Crystal record: ZrSn3TeSe7 (Pm)

This crystal was derived from ZrSn3Se8 (P2/m; itself made from SnSe2 by substitution) by replacing 12.5% of the Se by Te in an ordered pattern.

rVV10: plane-wave DFT, gave the structure
r2SCAN+rVV10: meta-GGA DFT, relaxed for itself

Computing times, on virtual CPUs of a shared Intel Xeon server
Method | k-points | One run
rVV10 | 5×4×4 | 3 min on 1 CPU
r2SCAN+rVV10 | 5×4×4 | 84 s on 2 CPUs
HSE06 | 5×4×4 | 2.6 min on 8 CPUs
One run is the wall time to compute the 12-atom cell from scratch, at fixed geometry with those k-points, plus any analysis of its bands, orbitals and charges, which differs between methods.

Spin-orbit coupling is left out of the properties listed below, though the crystal holds Te. The density of states is a broadened average over interpolated bands, and can be 20% or more from the value at the Fermi level itself. The geometry comes from the rVV10 functional, which tends to make lattice constants too large, by up to about 3%.

The crystal is monoclinic (Pm). Its primitive cell in extended XYZ format, in Å:
12
Lattice="6.1428 0 0.0931 0 7.8873 0 0.1027 0 6.9368" pbc="T T T"
Te 1.854 0 5.676
Se 4.605 5.945 4.736
Se 1.707 3.944 5.74
Se 4.605 1.942 4.736
Se 1.603 1.922 2.371
Se 4.507 0 1.239
Se 1.603 5.965 2.371
Se 4.58 3.944 1.272
Zr 5.966 0 3.42
Sn 0.069 5.883 0.047
Sn 0.069 2.004 0.047
Sn 0.059 3.944 3.495

Property | rVV10 | r2SCAN+rVV10
Band gap (eV) | 0.00 | 0.17
Formation energy (eV/atom) | −0.468 | −0.625
Volume per atom (Å³) | 28.00 | 27.46
Bulk modulus (GPa) | 32 | 29
Density of states within 0.4 eV of E_F (states/eV per atom) | 0.41 | n/a
Shear modulus (GPa) | 12 | 16

It has no band gap in rVV10.

At 0 K, rVV10 finds no imaginary vibration at the zone centre. Its rVV10 energy of mixing from ZrSn3Se8 and ZrSn3Te8 in the P2/m structure is +6 meV/atom.